Relaxed structures: Ru2Si3

In Ru2Si3, a fraction x of the Ru atoms was replaced by Ni. Every composition used one cell of 20 atoms with 8 of these sites, and the atoms and the lattice relaxed.

NiRu7Si12 (C222), relaxed in PBEsol (VASP):
{"group": "C222", "cell": {"a": 7.814, "b": 7.864, "c": 8.778}, "sites": [["Ni", "2a", 0, 0, 0], ["Ru", "2d", 0, 0, 0.5], ["Ru", "4j", 0, 0.5, 0.2484], ["Ru", "4k", 0.25, 0.25, 0.1197], ["Ru", "4k", 0.25, 0.25, 0.6211], ["Si", "4f", 0.1694, 0.5, 0.5], ["Si", "4g", 0, 0.3329, 0], ["Si", "8l", 0.0767, 0.2217, 0.3437], ["Si", "8l", 0.2152, 0.0733, 0.844]]}

Ni5Ru3Si12 (C222), unstable to distortion according to a learned potential, relaxed in PBEsol (VASP):
{"group": "C222", "cell": {"a": 7.713, "b": 7.825, "c": 8.64}, "sites": [["Ni", "2d", 0, 0, 0.5], ["Ni", "4j", 0, 0.5, 0.2603], ["Ni", "4k", 0.25, 0.25, 0.8727], ["Ru", "2a", 0, 0, 0], ["Ru", "4k", 0.25, 0.25, 0.3811], ["Si", "4f", 0.1634, 0.5, 0.5], ["Si", "4g", 0, 0.3284, 0], ["Si", "8l", 0.0775, 0.2256, 0.6545], ["Si", "8l", 0.2351, 0.0727, 0.1538]]}

Ni7RuSi12 (C222), unstable to distortion according to a learned potential, relaxed in PBEsol (VASP):
{"group": "C222", "cell": {"a": 7.741, "b": 7.811, "c": 8.368}, "sites": [["Ni", "2a", 0, 0, 0], ["Ni", "4j", 0, 0.5, 0.2487], ["Ni", "4k", 0.25, 0.25, 0.1192], ["Ni", "4k", 0.25, 0.25, 0.6185], ["Ru", "2d", 0, 0, 0.5], ["Si", "4f", 0.1706, 0.5, 0.5], ["Si", "4g", 0, 0.329, 0], ["Si", "8l", 0.0772, 0.2341, 0.3423], ["Si", "8l", 0.2294, 0.0795, 0.8466]]}
